Relaxed structures from a DFT study of Cu on Y's site in YF3 (Pnma)

They can include metastable forms and reference structures, such as a clean host or a free molecule. Learned potentials proposed many of the starting structures, and made any amorphous part.

A periodic cell (CuF72Y23, charge +1, atomic moments summing to 2.9 μB), relaxed in r2SCAN:
96
Lattice="6.3732 -6.8609 4.3766 -6.3732 -6.8609 -4.3766 6.3732 0 -8.7532" pbc="T T T"
F 2.122 -6.505 -11.531
Y 2.346 -8.602 -10.672
F 1.061 -7.288 -9.291
F 2.999 -5.17 -9.171
Y 5.524 -8.52 -9.014
Y 5.533 -1.732 -9.003
F 3.341 -8.581 -8.367
Y 0.82 -5.153 -8.419
F 5.633 -10.831 -8.216
F -1.063 -6.466 -8.161
F 5.324 -6.411 -8.238
F 5.307 -3.873 -8.238
F 8.319 -10.836 -7.224
F 2.144 -10.732 -7.079
F 2.141 -6.437 -7.081
F 8.535 -6.415 -7.086
F 2.136 -3.865 -7.089
F 8.543 -3.879 -7.073
F 6.532 -8.545 -6.979
Y 4.064 -12.028 -6.857
F 0.144 -8.567 -6.949
F 6.504 -1.75 -6.928
Y 4.029 -5.14 -6.813
Y 2.355 -8.578 -6.304
Y 8.715 -8.557 -6.298
Y 2.339 -1.726 -6.298
F -0.168 -5.132 -6.168
F 6.25 -5.139 -6.186
F 4.297 -9.851 -6.13
F 4.257 -7.291 -6.058
F 6.091 -12.056 -5.968
F -2.183 -7.268 -5.993
F 4.237 -3 -6.035
F 4.214 -0.443 -6.003
F 7.431 -9.886 -4.956
F 1.052 -9.844 -4.919
F -5.312 -7.304 -4.905
F 1.042 -7.284 -4.886
F 7.443 -7.289 -4.912
F 1.014 -3 -4.891
F 7.441 -2.999 -4.889
F 3.088 -11.994 -4.767
F -3.589 -5.123 -4.847
F 3.031 -5.134 -4.757
Y 5.558 -8.572 -4.683
F 9.484 -5.129 -4.731
Y -0.837 -8.57 -4.644
Y 5.528 -1.721 -4.641
Y 0.876 -12.004 -4.181
Y 0.804 -5.135 -4.092
Y 7.221 -5.145 -4.099
F -3.02 -8.618 -3.958
F 3.344 -8.579 -4.048
F 9.686 -8.584 -3.991
F 3.319 -1.739 -3.975
F -1.116 -6.413 -3.858
F 5.322 -6.429 -3.856
F -1.132 -3.875 -3.856
F 5.326 -3.863 -3.852
F -0.99 -10.736 -3.77
F 5.303 -10.696 -3.829
F 11.668 -6.512 -3.791
F 2.119 -13.308 -2.772
F 2.124 -10.699 -2.761
F 2.14 -6.408 -2.726
F 8.509 -6.426 -2.709
F 2.119 -3.859 -2.702
F 0.143 -8.554 -2.564
F 6.515 -8.595 -2.607
Y 4 -12.009 -2.499
Y -2.414 -5.174 -2.456
Y 4.021 -5.125 -2.476
F 0.113 -1.744 -2.533
Y 2.383 -8.519 -2.016
Y 2.354 -1.723 -1.909
F -0.17 -5.151 -1.813
F 6.228 -5.14 -1.814
F 4.203 -9.855 -1.656
F -2.143 -7.299 -1.655
F -2.244 -3.038 -1.675
F 0.009 -11.986 -1.616
F -2.093 -9.884 -1.585
F 4.255 -7.275 -1.642
F 4.255 -2.999 -1.642
F 1.121 -9.788 -0.566
F 7.402 -7.308 -0.553
F 1.074 -7.304 -0.54
F 1.067 -3.006 -0.503
F 3.076 -5.143 -0.382
Y 5.517 -8.58 -0.255
Cu 0.972 -11.561 -0.011
Y 0.856 -5.139 0.264
F 3.33 -8.575 0.411
F 5.389 -6.415 0.622
Y 4.05 -5.143 1.945
F 4.252 -7.291 2.744

A periodic cell (CuF72Y23, charge +3, atomic moments summing to 0.9 μB), relaxed in r2SCAN:
96
Lattice="6.3732 -6.8609 4.3766 -6.3732 -6.8609 -4.3766 6.3732 0 -8.7532" pbc="T T T"
Cu 0.537 -6.188 -12.133
F 2.145 -6.421 -11.476
Y 2.345 -8.666 -10.611
F 1.055 -7.252 -9.317
F 3.016 -5.125 -9.178
Y 5.483 -1.836 -9.095
Y 5.443 -8.511 -9.007
F 3.262 -8.562 -8.384
Y 0.868 -5.14 -8.385
F -1.053 -6.385 -8.257
F 5.311 -6.399 -8.273
F 5.322 -3.879 -8.25
F 5.313 -10.594 -8.182
F 8.48 -10.66 -7.152
F 2.061 -10.672 -7.105
F 2.142 -6.393 -7.052
F 8.5 -6.435 -7.111
F 8.476 -3.883 -7.083
F 2.167 -3.829 -7.095
F 6.494 -8.592 -6.977
F 6.536 -1.541 -7.044
Y 3.905 -11.91 -6.875
F 0.123 -8.502 -6.947
Y 4.048 -5.121 -6.79
F 6.305 -12.143 -6.331
Y 2.305 -8.523 -6.278
Y 8.701 -8.543 -6.3
Y 2.366 -1.674 -6.308
F 6.238 -5.157 -6.2
F -0.135 -5.113 -6.199
F 4.265 -7.291 -6.091
F 4.286 -2.933 -6.07
F 4.282 -0.352 -6.124
F 4.197 -9.842 -6.037
F -2.147 -7.241 -6.008
F 7.43 -9.912 -4.987
F 1.011 -9.811 -4.907
F 7.408 -7.292 -4.93
F 1.071 -2.957 -4.908
F 7.347 -2.986 -4.943
F 3.053 -11.999 -4.797
F 1.031 -7.278 -4.831
F -5.413 -7.201 -4.794
F 9.414 -5.114 -4.754
Y 5.531 -8.553 -4.66
F 3.05 -5.132 -4.746
F -3.228 -5.048 -4.693
Y -0.862 -8.55 -4.586
Y 5.514 -1.671 -4.615
Y 0.872 -11.964 -4.179
Y 0.85 -5.107 -4.119
Y 7.151 -5.129 -4.115
F 9.692 -8.569 -4.029
F -3.091 -8.544 -3.961
F 3.341 -8.479 -4.026
F 11.644 -6.301 -4.001
F 3.328 -1.656 -4.004
F 5.336 -10.732 -3.935
F -1.043 -10.732 -3.775
F -1.064 -6.398 -3.816
F 5.294 -6.418 -3.846
F -1.03 -3.824 -3.841
F 5.285 -3.828 -3.843
F 2.213 -10.611 -2.818
F 2.109 -13.25 -2.71
F 2.117 -6.382 -2.652
F 8.48 -6.393 -2.743
F 2.143 -3.819 -2.714
F 6.545 -8.572 -2.62
Y 4.034 -11.973 -2.514
Y 4.028 -5.1 -2.454
F 0.156 -1.667 -2.502
F 0.162 -8.703 -2.412
Y -2.322 -5.095 -2.445
Y 2.427 -8.508 -1.999
Y 2.389 -1.694 -1.936
F -0.13 -5.131 -1.799
F 6.216 -5.123 -1.806
F 0.034 -11.579 -1.704
F 4.296 -9.814 -1.707
F -2.205 -7.287 -1.691
F -2.154 -2.983 -1.717
F -2.147 -9.89 -1.626
F 4.269 -7.241 -1.596
F 4.249 -2.963 -1.614
F 1.411 -11.658 -0.813
F 7.427 -7.262 -0.557
F 1.071 -7.462 -0.466
F 1.069 -2.964 -0.518
F 3.068 -5.142 -0.356
Y 5.577 -8.551 -0.268
Y 0.85 -5.163 0.242
F 3.279 -8.642 0.343
F 5.414 -6.396 0.669
Y 3.965 -5.149 1.89
F 4.232 -7.278 2.723

A periodic cell (CuF72Y23, charge +3, net moment 1 μB), relaxed in HSE06:
96
Lattice="6.3732 -6.8609 4.3766 -6.3732 -6.8609 -4.3766 6.3732 0 -8.7532" pbc="T T T"
Cu 0.465 -6.317 -12.084
F 2.096 -6.433 -11.467
Y 2.345 -8.666 -10.608
F 0.997 -7.303 -9.309
F 2.995 -5.209 -9.232
Y 5.452 -1.864 -9.193
Y 5.423 -8.55 -8.964
F 3.236 -8.554 -8.4
Y 0.862 -5.22 -8.381
F 5.297 -6.404 -8.268
F 5.285 -3.864 -8.277
F 5.249 -10.592 -8.178
F -1.075 -6.386 -8.179
F 2.056 -10.659 -7.155
F 2.163 -3.826 -7.192
F 2.14 -6.404 -7.054
F 8.457 -6.377 -7.129
F 8.439 -3.855 -7.129
F 6.542 -1.508 -7.137
F 8.195 -10.642 -7.029
Y 3.914 -11.868 -6.915
F 0.133 -8.517 -6.934
F 6.487 -8.537 -6.946
Y 4.029 -5.115 -6.816
Y 8.703 -8.434 -6.378
Y 2.375 -1.668 -6.372
F 6.237 -12.26 -6.308
Y 2.306 -8.529 -6.283
F 6.21 -5.152 -6.223
F -0.103 -5.126 -6.162
F 4.232 -7.278 -6.076
F 4.245 -0.368 -6.081
F 4.162 -9.818 -6.005
F 4.249 -2.939 -6.05
F -2.129 -7.263 -5.95
F 7.567 -10.105 -5.258
F 7.293 -2.983 -4.996
F 1.102 -2.943 -4.957
F 1.053 -9.818 -4.898
F 7.414 -7.335 -4.928
F 3.072 -11.957 -4.837
F 1.076 -7.301 -4.834
F -5.443 -7.155 -4.829
F 3.056 -5.123 -4.77
F 9.363 -5.116 -4.838
Y 5.499 -8.533 -4.672
F -3.034 -5.018 -4.582
Y 5.456 -1.674 -4.563
Y -0.827 -8.563 -4.545
Y 0.961 -11.982 -4.252
Y 7.159 -5.129 -4.155
F 9.692 -8.557 -4.092
Y 0.902 -5.101 -4.12
F -3.09 -8.558 -3.954
F 3.373 -8.478 -3.974
F 11.588 -6.365 -3.985
F 5.457 -10.702 -3.93
F 5.311 -6.401 -3.861
F 3.329 -1.657 -3.927
F -0.942 -6.445 -3.768
F -0.91 -3.801 -3.784
F 5.291 -3.836 -3.829
F -0.95 -10.751 -3.725
F 8.494 -6.362 -2.774
F 2.126 -13.207 -2.661
F 2.23 -10.632 -2.715
F 6.607 -8.574 -2.71
F 2.177 -3.816 -2.709
F 2.158 -6.377 -2.648
Y -2.279 -5.161 -2.493
F 0.168 -1.661 -2.51
F 0.204 -8.734 -2.372
Y 4.051 -5.098 -2.446
Y 4.056 -11.956 -2.35
Y 2.458 -8.489 -1.965
Y 2.414 -1.697 -1.896
F -0.136 -5.141 -1.776
F 6.233 -5.12 -1.812
F -2.264 -3.008 -1.781
F -2.176 -9.9 -1.669
F 4.352 -9.78 -1.691
F -2.185 -7.33 -1.704
F 0.085 -11.453 -1.602
F 4.313 -7.22 -1.575
F 4.277 -2.976 -1.572
F 1.071 -11.432 -0.64
F 7.448 -7.276 -0.583
F 1.037 -2.965 -0.545
F 1.061 -7.476 -0.446
Y 5.604 -8.554 -0.251
F 3.063 -5.135 -0.349
Y 0.801 -5.153 0.221
F 3.274 -8.645 0.324
F 5.491 -6.353 0.702
Y 3.913 -5.116 1.812
F 4.223 -7.255 2.647

A periodic cell (CuF72Y23, charge +2), relaxed in HSE06:
96
Lattice="6.3732 -6.8609 4.3766 -6.3732 -6.8609 -4.3766 6.3732 0 -8.7532" pbc="T T T"
F 1.834 -6.164 -11.757
Y 2.361 -8.644 -10.598
F 1.06 -7.167 -9.385
Y 5.561 -8.393 -9.081
F 2.997 -5.099 -9.097
Y 5.595 -1.778 -8.994
F 3.301 -8.571 -8.367
F 5.719 -12.967 -8.277
F -1.065 -6.391 -8.317
F 5.318 -6.353 -8.256
Y 0.877 -5.127 -8.244
F 5.364 -3.862 -8.185
F 2.014 -10.755 -7.088
F 0.161 -8.501 -7.057
F 6.398 -10.957 -6.959
F 6.498 -8.564 -6.99
F 2.165 -6.435 -7.049
F 8.556 -6.404 -7.036
F 2.171 -3.865 -7.021
F 8.577 -3.878 -7.036
Y 3.779 -12.058 -6.907
F 6.565 -1.707 -6.946
Y 4.065 -5.146 -6.772
Y 2.316 -8.575 -6.275
Y 8.769 -8.564 -6.271
Y 2.321 -1.74 -6.3
F 4.236 -9.966 -6.221
F -0.192 -5.153 -6.202
F 6.251 -5.154 -6.18
F 4.288 -0.377 -6.208
F 6.133 -12.014 -6.093
F -2.227 -7.284 -6.055
F 4.259 -7.342 -6.081
F 4.266 -2.966 -6.059
F 0.938 -9.833 -4.974
F 3.017 -12.032 -4.853
F 7.405 -9.926 -4.907
F 0.962 -7.28 -4.919
F 7.392 -7.317 -4.915
F 1.02 -3.025 -4.905
F 7.4 -3.003 -4.897
F 3.013 -5.174 -4.778
Y 5.521 -8.595 -4.675
F 9.474 -5.156 -4.663
Y 5.549 -1.699 -4.686
Y -0.912 -8.541 -4.625
Y 0.822 -11.998 -4.217
F 3.304 -8.638 -4.091
Y 0.779 -5.173 -4.084
Y 7.107 -5.165 -4.126
F 3.34 -1.664 -4.106
F 9.705 -8.55 -3.975
F 5.278 -10.743 -3.894
F -1.195 -6.367 -3.873
F 5.276 -6.445 -3.881
F -1.127 -3.877 -3.866
F 5.276 -3.862 -3.857
F -2.983 -8.595 -3.806
F -0.998 -10.732 -3.689
F 2.103 -10.694 -2.864
F 2.099 -13.301 -2.837
F 2.138 -3.91 -2.765
F 2.123 -6.475 -2.747
F 8.394 -6.453 -2.724
Y 3.951 -12.011 -2.556
F 6.507 -8.645 -2.623
F 0.058 -8.437 -2.571
F 0.133 -1.78 -2.65
Y 3.981 -5.186 -2.469
Y -2.362 -5.046 -2.375
Y 2.316 -1.779 -2.086
Y 2.295 -8.61 -1.911
F -0.153 -5.162 -1.821
F 6.158 -5.169 -1.825
F 4.152 -9.916 -1.652
F 4.22 -7.334 -1.683
F -2.317 -7.208 -1.655
F 0.126 -11.983 -1.569
F -2.03 -2.95 -1.588
F 4.199 -2.995 -1.625
F -2.044 -9.956 -1.409
F 2.63 -11.947 -0.603
F 7.372 -7.318 -0.589
F 1.09 -3.096 -0.574
F 1.117 -0.699 -0.614
F 0.885 -9.725 -0.524
F 1.09 -7.208 -0.529
F 3.093 -5.161 -0.36
Y 5.501 -8.599 -0.29
Cu 1.003 -12.445 -0.103
Y 0.889 -5.128 0.278
F 3.37 -8.478 0.42
F 5.384 -6.404 0.633
F 2.375 -10.563 1.631
Y 4.043 -5.164 1.942
F 4.317 -7.228 2.855

A periodic cell (CuF72Y23, charge +1, net moment 3 μB), relaxed in HSE06:
96
Lattice="6.3732 -6.8609 4.3766 -6.3732 -6.8609 -4.3766 6.3732 0 -8.7532" pbc="T T T"
F 1.931 -6.628 -11.758
Y 2.327 -8.676 -10.659
F 1.074 -7.322 -9.326
F 2.922 -5.176 -9.29
Y 5.516 -8.481 -9.044
Y 5.476 -1.705 -8.962
Y 0.809 -5.163 -8.468
F 3.364 -8.6 -8.372
F 5.292 -6.394 -8.267
F 5.669 -10.821 -8.225
F 5.279 -3.877 -8.248
F -1.045 -6.478 -8.14
F 8.3 -10.884 -7.236
F 2.164 -10.758 -7.075
F 2.166 -6.439 -7.115
F 8.526 -6.408 -7.109
F 2.143 -3.883 -7.113
F 8.551 -3.906 -7.071
F 0.163 -8.58 -6.961
F 6.537 -8.531 -7.036
Y 4.114 -12.073 -6.864
F 6.498 -1.813 -6.923
Y 4.033 -5.144 -6.789
Y 2.361 -8.595 -6.324
Y 8.691 -8.545 -6.312
Y 2.335 -1.735 -6.308
F 6.239 -5.142 -6.191
F 4.293 -9.856 -6.112
F -0.18 -5.132 -6.14
F 6.082 -12.071 -5.957
F -2.179 -7.274 -5.962
F 4.255 -7.298 -6.048
F 4.218 -3.013 -6.017
F 4.203 -0.478 -5.985
F 7.409 -9.864 -4.973
F 1.052 -9.84 -4.926
F 1.04 -7.287 -4.899
F 7.418 -7.29 -4.929
F 1.018 -2.986 -4.877
F 7.443 -3.029 -4.873
F 3.094 -12.02 -4.764
F 3.02 -5.131 -4.76
F 9.459 -5.127 -4.757
Y 5.549 -8.589 -4.665
F -5.138 -7.164 -4.687
Y -0.829 -8.577 -4.635
Y 5.536 -1.726 -4.642
Y 0.907 -12.008 -4.187
Y 7.231 -5.163 -4.09
Y 0.82 -5.136 -4.114
F 3.348 -8.568 -4.034
F 9.672 -8.605 -3.99
F -2.99 -8.66 -3.941
F 3.347 -1.756 -3.933
F 5.31 -10.698 -3.801
F 11.624 -6.535 -3.831
F -1.101 -6.395 -3.843
F 5.322 -6.432 -3.842
F 5.337 -3.879 -3.845
F -1.094 -3.848 -3.829
F -0.961 -10.751 -3.747
F 2.143 -10.687 -2.78
F 2.128 -13.31 -2.741
F 2.152 -6.404 -2.74
F 8.519 -6.445 -2.72
F 2.12 -3.861 -2.688
F 6.523 -8.584 -2.597
F 0.131 -8.527 -2.56
Y 4.009 -12.003 -2.501
Y -2.378 -5.13 -2.467
Y 4.032 -5.127 -2.465
F 0.157 -1.632 -2.433
Y 2.394 -8.51 -2.019
Y 2.384 -1.735 -1.913
F 6.227 -5.151 -1.797
F -0.19 -5.129 -1.801
F -2.263 -7.27 -1.693
F -2.26 -3.03 -1.682
F 0.051 -11.99 -1.574
F -2.087 -9.887 -1.584
F 4.208 -9.832 -1.637
F 4.251 -7.268 -1.618
F 4.269 -3.005 -1.637
F 1.128 -9.757 -0.585
F 1.056 -7.265 -0.562
F 2.788 -11.914 -0.483
F 7.41 -7.318 -0.541
F 1.052 -2.943 -0.471
F 3.055 -5.128 -0.395
Y 5.516 -8.561 -0.222
Cu 0.985 -11.491 -0.031
Y 0.845 -5.122 0.265
F 3.333 -8.581 0.423
F 5.405 -6.405 0.628
Y 4.057 -5.168 1.957
F 4.211 -7.314 2.714

A periodic cell (CuF72Y23, net moment 2 μB), relaxed in HSE06:
96
Lattice="6.3732 -6.8609 4.3766 -6.3732 -6.8609 -4.3766 6.3732 0 -8.7532" pbc="T T T"
F 2.206 -6.491 -11.463
Y 2.336 -8.555 -10.686
F 1.05 -7.317 -9.248
F 3.012 -5.163 -9.134
Y 5.532 -8.523 -9.008
Y 5.554 -1.666 -8.988
Y 0.812 -5.164 -8.456
F 3.372 -8.573 -8.341
F 5.665 -10.829 -8.206
F 5.34 -6.409 -8.219
F 5.314 -3.864 -8.232
F -1.069 -6.467 -8.146
F 8.305 -10.842 -7.25
F 2.166 -10.738 -7.086
F 2.144 -6.432 -7.076
F 8.531 -6.403 -7.097
F 2.126 -3.866 -7.095
F 8.553 -3.872 -7.084
F 6.547 -8.541 -6.993
Y 4.114 -12.06 -6.862
F 0.141 -8.576 -6.944
F 6.51 -1.759 -6.914
Y 4.026 -5.133 -6.823
Y 2.357 -8.581 -6.314
Y 8.718 -8.551 -6.292
Y 2.337 -1.725 -6.305
F -0.188 -5.146 -6.152
F 6.236 -5.13 -6.171
F 4.294 -9.844 -6.11
F -2.199 -7.266 -5.981
F 4.252 -7.286 -6.04
F 4.221 -3.008 -6.024
F 4.203 -0.464 -5.991
F 6.08 -12.061 -5.94
F 7.427 -9.87 -4.957
F 1.048 -9.843 -4.937
F 1.035 -7.287 -4.893
F 7.428 -7.285 -4.922
F 0.996 -3.009 -4.911
F 7.445 -3.001 -4.886
F 3.086 -11.995 -4.786
F 3.019 -5.133 -4.766
F 9.454 -5.129 -4.758
Y 5.558 -8.579 -4.672
Y -0.842 -8.57 -4.649
Y 5.531 -1.719 -4.644
Y 0.889 -12.006 -4.193
Y 0.791 -5.136 -4.094
Y 7.233 -5.138 -4.103
F 3.352 -8.568 -4.035
F 9.686 -8.578 -3.986
F 3.326 -1.745 -3.964
F -2.987 -8.635 -3.938
F -1.145 -3.898 -3.86
F -0.976 -10.741 -3.762
F 5.313 -10.693 -3.801
F 11.639 -6.498 -3.815
F -1.108 -6.422 -3.844
F 5.331 -6.42 -3.844
F 5.335 -3.863 -3.845
F 2.13 -13.293 -2.803
F 2.139 -10.687 -2.797
F 2.147 -6.408 -2.737
F 8.517 -6.426 -2.721
F 2.12 -3.867 -2.718
F 0.164 -8.558 -2.583
F 6.521 -8.583 -2.613
F 0.111 -1.78 -2.592
Y 3.994 -12.006 -2.504
Y 4.017 -5.116 -2.477
Y -2.423 -5.189 -2.429
Y 2.383 -8.518 -2.017
Y 2.318 -1.7 -1.906
F -0.17 -5.157 -1.808
F 6.218 -5.133 -1.806
F -2.27 -3.042 -1.676
F 0.03 -11.971 -1.585
F -2.093 -9.884 -1.568
F 4.191 -9.847 -1.647
F -2.102 -7.312 -1.626
F 4.247 -7.272 -1.635
F 4.24 -2.997 -1.637
F 1.127 -9.806 -0.597
F 1.065 -7.3 -0.551
F 7.392 -7.314 -0.567
F 1.05 -0.521 -0.552
F 2.729 -11.982 -0.51
F 1.056 -3.027 -0.519
F 3.062 -5.144 -0.396
Y 5.51 -8.585 -0.242
Cu 0.973 -11.54 -0.016
Y 0.848 -5.124 0.266
F 3.324 -8.573 0.411
F 5.398 -6.399 0.624
Y 4.048 -5.139 1.954
F 4.234 -7.302 2.712

A periodic cell (CuF72Y23, charge -1, net moment 1 μB), relaxed in HSE06:
96
Lattice="6.3732 -6.8609 4.3766 -6.3732 -6.8609 -4.3766 6.3732 0 -8.7532" pbc="T T T"
F 2.213 -6.467 -11.405
Y 2.349 -8.529 -10.676
F 1.044 -7.304 -9.244
F 3.064 -5.141 -9.085
Y 5.522 -8.661 -8.989
Y 5.522 -1.62 -8.989
Y 0.84 -5.141 -8.49
F 3.319 -8.558 -8.351
F 5.193 -10.675 -8.229
F -1.04 -6.45 -8.153
F 5.338 -6.433 -8.187
F 5.338 -3.849 -8.186
F 2.152 -10.722 -7.106
F 2.129 -6.422 -7.07
F 8.473 -6.43 -7.138
F 2.13 -3.859 -7.07
F 8.473 -3.851 -7.138
F 8.587 -10.676 -7.028
Y 4.111 -12.002 -6.87
F 0.137 -8.587 -6.936
F 6.509 -8.587 -6.933
F 6.509 -1.694 -6.933
Y 4.021 -5.141 -6.83
Y 2.345 -8.576 -6.299
Y 8.722 -8.613 -6.3
Y 2.345 -1.704 -6.298
F -0.16 -5.141 -6.129
F 6.207 -5.141 -6.147
F 6.08 -12.002 -5.953
F 4.214 -9.823 -5.984
F -2.15 -7.283 -6.011
F 4.219 -7.282 -6.009
F 4.219 -3 -6.009
F 4.214 -0.459 -5.984
F 1.052 -9.858 -4.914
F 7.417 -9.838 -4.867
F 1.04 -7.298 -4.893
F 7.415 -7.294 -4.911
F -5.308 -7.11 -4.928
F 9.337 -5.141 -4.854
F 1.04 -2.984 -4.894
F 7.415 -2.987 -4.911
F 3.05 -12.002 -4.76
F -3.302 -5.141 -4.768
F 3.027 -5.141 -4.736
Y -0.843 -8.572 -4.636
Y 5.535 -8.569 -4.64
Y 5.536 -1.713 -4.64
Y 0.841 -12.002 -4.159
Y 0.811 -5.141 -4.075
Y 7.222 -5.141 -4.106
F -3.048 -8.576 -4.005
F 9.692 -8.584 -3.974
F -1.062 -10.727 -3.886
F 3.328 -8.563 -3.947
F 11.567 -6.468 -3.853
F 3.328 -1.718 -3.948
F 5.333 -10.693 -3.776
F -1.054 -6.432 -3.823
F 5.32 -6.42 -3.836
F 5.32 -3.861 -3.836
F -1.055 -3.849 -3.822
F 2.138 -13.262 -2.728
F 2.138 -10.741 -2.728
F 2.117 -6.426 -2.697
F 8.525 -6.42 -2.73
F 2.117 -3.855 -2.697
F 0.171 -8.635 -2.587
F 6.51 -8.555 -2.559
F 0.171 -1.647 -2.587
Y 4.046 -12.002 -2.482
Y -2.423 -5.141 -2.45
Y 4.007 -5.141 -2.471
F -0.196 -12.002 -1.886
Y 2.345 -8.592 -1.901
Y 2.345 -1.69 -1.901
F -0.147 -5.141 -1.787
F 6.221 -5.141 -1.813
F -2.169 -9.858 -1.701
F 4.225 -7.293 -1.661
F 4.225 -2.988 -1.662
F 4.223 -9.86 -1.634
F -2.08 -7.325 -1.62
F -2.08 -2.956 -1.62
F 1.065 -10.034 -0.551
Cu 1.118 -12.002 -0.479
F 1.025 -7.377 -0.526
F 7.425 -7.285 -0.537
F 1.024 -2.904 -0.526
F 3.012 -5.141 -0.411
Y 5.53 -8.57 -0.26
Y 0.804 -5.141 0.254
F 3.325 -8.567 0.371
F 5.311 -6.415 0.491
Y 3.974 -5.141 1.889
F 4.205 -7.285 2.675

A periodic cell (CuF72Y23, charge -2), relaxed in HSE06:
96
Lattice="6.3732 -6.8609 4.3766 -6.3732 -6.8609 -4.3766 6.3732 0 -8.7532" pbc="T T T"
F 2.18 -6.475 -11.431
Y 2.345 -8.531 -10.687
F 1.034 -7.301 -9.251
F 3.035 -5.141 -9.113
Y 5.54 -8.641 -9.002
Y 5.543 -1.642 -9.002
Y 0.821 -5.139 -8.477
F 3.31 -8.554 -8.352
F 5.189 -10.66 -8.215
F 5.321 -6.428 -8.191
F 5.321 -3.852 -8.189
F -1.05 -6.451 -8.142
F 2.159 -10.721 -7.113
F 8.554 -10.667 -7.054
F 2.133 -6.425 -7.083
F 8.492 -6.43 -7.128
F 2.134 -3.856 -7.083
F 8.491 -3.852 -7.128
Y 4.109 -12 -6.863
F 0.15 -8.596 -6.946
F 6.495 -8.551 -6.916
F 6.496 -1.728 -6.917
Y 4.015 -5.141 -6.848
Y 2.356 -8.585 -6.292
Y 8.717 -8.614 -6.311
Y 2.354 -1.7 -6.29
F -0.138 -5.142 -6.139
F 6.205 -5.142 -6.147
F 6.078 -12.003 -5.952
F 4.217 -9.83 -5.98
F -2.135 -7.315 -6.019
F 4.221 -7.281 -6.013
F 4.222 -3.001 -6.012
F 4.222 -0.454 -5.986
F 1.052 -9.865 -4.913
F 7.407 -9.84 -4.874
F 1.059 -7.298 -4.92
F 7.418 -7.29 -4.904
F 1.058 -2.984 -4.92
F 7.418 -2.991 -4.905
F 3.024 -12.005 -4.773
F 3.035 -5.142 -4.761
F 9.342 -5.142 -4.843
Y -0.837 -8.577 -4.653
F -3.108 -5.141 -4.739
Y 5.532 -8.576 -4.64
Y 5.535 -1.709 -4.639
Y 0.825 -11.999 -4.061
Y 0.82 -5.141 -4.079
Y 7.222 -5.139 -4.1
F -3.031 -8.597 -3.999
F 3.328 -8.556 -3.966
F 9.686 -8.586 -3.974
F 3.325 -1.721 -3.973
F -1.099 -10.712 -3.924
F 5.324 -10.693 -3.765
F 11.568 -6.479 -3.842
F -1.011 -6.449 -3.827
F 5.324 -6.42 -3.841
F 5.324 -3.862 -3.84
F -1.011 -3.833 -3.825
F 2.16 -13.289 -2.722
F 2.162 -10.714 -2.724
F 2.132 -6.42 -2.723
F 8.533 -6.423 -2.735
F 2.133 -3.861 -2.725
F 0.164 -8.591 -2.631
F 6.523 -8.544 -2.569
F 0.163 -1.689 -2.631
Y -2.444 -5.14 -2.529
Y 4.021 -5.14 -2.457
Y 4.017 -12 -2.416
F -0.185 -11.998 -1.993
Y 2.325 -8.592 -1.888
Y 2.324 -1.693 -1.888
F -0.167 -5.142 -1.802
F 6.23 -5.142 -1.805
F -2.16 -9.844 -1.694
F 4.224 -7.289 -1.681
F 4.224 -2.989 -1.686
F 4.24 -9.828 -1.641
F -2.102 -7.31 -1.637
F -2.101 -2.97 -1.635
F 1.019 -7.265 -0.556
F 1.019 -3.017 -0.557
F 1.039 -9.775 -0.544
F 7.423 -7.277 -0.536
F 1.041 -0.508 -0.541
F 3.009 -5.141 -0.424
Y 5.536 -8.568 -0.277
Cu 0.932 -12.009 0.039
Y 0.81 -5.139 0.255
F 3.341 -8.546 0.378
F 5.276 -6.431 0.457
Y 4.027 -5.139 1.913
F 4.213 -7.299 2.683
